Relaxed structures: W4Ni

Superlattices of W4Ni and W4Co were built with (001) interfaces. Each has n planes of Ni and then n of Co, and n was varied. Each stands free: its atoms and lattice relaxed, so the two kinds of layer share one in-plane lattice. The two pure crystals are given unstrained, in the same structure.

W4Co (I4/m), spin-polarized, relaxed in PBEsol (VASP):
{"group": "I4/m", "cell": {"a": 6.868, "c": 3.143}, "sites": [["Co", "2a", 0, 0, 0], ["W", "8h", 0.1016, 0.7026, 0.5]]}
